Relaxed structures: MnFeAuAl

In MnFeAuAl, one Au atom in 8 was replaced by Co or Cu. All runs used one cell of 32 atoms, in which the atoms and the lattice relaxed.

Co substituting for Au in MnFeAuAl (F-43m), 1 in 8, spin-polarized, relaxed in PBEsol:
{"group": "F-43m", "cell": {"a": 11.889}, "sites": [["Al", "16e", 0.1198, 0.1198, 0.8802], ["Al", "16e", 0.1257, 0.1257, 0.3743], ["Au", "4b", 0, 0, 0.5], ["Au", "24g", 0.001, 0.25, 0.25], ["Co", "4a", 0, 0, 0], ["Fe", "4c", 0.25, 0.25, 0.25], ["Fe", "4d", 0.25, 0.25, 0.75], ["Fe", "24f", 0, 0, 0.2504], ["Mn", "16e", 0.1179, 0.1179, 0.1179], ["Mn", "16e", 0.1256, 0.1256, 0.6256]]}

Cu substituting for Au in MnFeAuAl (F-43m), 1 in 8, spin-polarized, relaxed in PBEsol:
{"group": "F-43m", "cell": {"a": 11.927}, "sites": [["Al", "16e", 0.1248, 0.1248, 0.8752], ["Al", "16e", 0.1288, 0.1288, 0.3712], ["Au", "4d", 0.25, 0.25, 0.75], ["Au", "24f", 0, 0, 0.2496], ["Cu", "4c", 0.25, 0.25, 0.25], ["Fe", "4a", 0, 0, 0], ["Fe", "4b", 0, 0, 0.5], ["Fe", "24g", 0.0003, 0.25, 0.25], ["Mn", "16e", 0.1247, 0.1247, 0.6247], ["Mn", "16e", 0.1291, 0.1291, 0.1291]]}
